Computed properties of Pb2SnSTeSe (Imm2)

This crystal was derived from Pb2SnSSe2 (Imm2; itself made from PbSe by substitution) by replacing 50% of the Se by Te in an ordered pattern.

Our DFT code relaxed the cell in HSE06, with our DFT code's soft PAW datasets, plane waves to 420 eV, Gaussian smearing of 0.02 eV, and energies, forces and stresses corrected to twice the k-points along each axis by r2SCAN's change. That geometry also served for PBEsol+SOC (VASP). A copy was also relaxed with r2SCAN (our DFT code).

Computing times, on virtual CPUs of a shared AMD EPYC server
Method | k-points | One run
HSE06 (our DFT code) | 4×4×4 | 67 s on 2 CPUs
r2SCAN (our DFT code) | 6×6×6 | 1.6 min on 1 CPU
PBEsol+SOC (VASP) | 6×6×6 | not given
HLE17 (VASP) | 6×6×6 | not given
LAK (VASP) | 6×6×6 | not given
One run is the wall time to compute the 6-atom cell from scratch, at fixed geometry with those k-points, plus any analysis of its bands, orbitals and charges, which differs between methods. Semilocal runs correct the energies, forces and stresses of HSE06 (our DFT code) for a coarse k-mesh, and a single run's time leaves them out.

The formation energy's elemental references include the S8 molecule. The HSE06 k-mesh is coarse, which can put its gap about 0.05 eV off.

data_Pb2SnSTeSe
_symmetry_space_group_name_H-M 'Imm2'
_symmetry_Int_Tables_number 44
_cell_length_a 4.343
_cell_length_b 6.206
_cell_length_c 13.249
_cell_angle_alpha 90
_cell_angle_beta 90
_cell_angle_gamma 90
loop_
_atom_site_label
_atom_site_fract_x
_atom_site_fract_y
_atom_site_fract_z
S1 0.5 0 0.1615
Te1 0.5 0 0.4855
Se1 0 0.5 0.3312
Sn1 0 0 0.3234
Pb1 0 0 0.0174
Pb2 0 0 0.681

Sn has 2 S at 3.05, 2 Se at 3.10 and 2 Te at 3.05 Å.

Property | Method and value
Band gap (eV) | HSE06 gives 0.52, r2SCAN gives 0.40, PBEsol+SOC gives 0.05
Formation energy (eV/atom) | HSE06 gives −0.443, r2SCAN gives −0.504
Volume per atom (Å³) | HSE06 gives 29.76, r2SCAN gives 29.94
Highest TO phonon at Γ (cm⁻¹) | HSE06 gives 177, r2SCAN gives 177

LAK in the program VASP disagrees on the band gap, giving 0.96 eV. HLE17 in the program VASP disagrees on the band gap, giving 0.92 eV.

The polar vibrations of monochalcogenides of Ge, Sn or Pb are sensitive to the pseudopotential, the basis and, with a narrow gap or none, the k-mesh. Under one functional, two programs can differ on them by tens of cm⁻¹, and even on whether the cell is stable, so a difference between methods needn't come from the functional. At 0 K, HSE06 finds it unstable, with imaginary vibration at the zone centre (down to 67i cm⁻¹).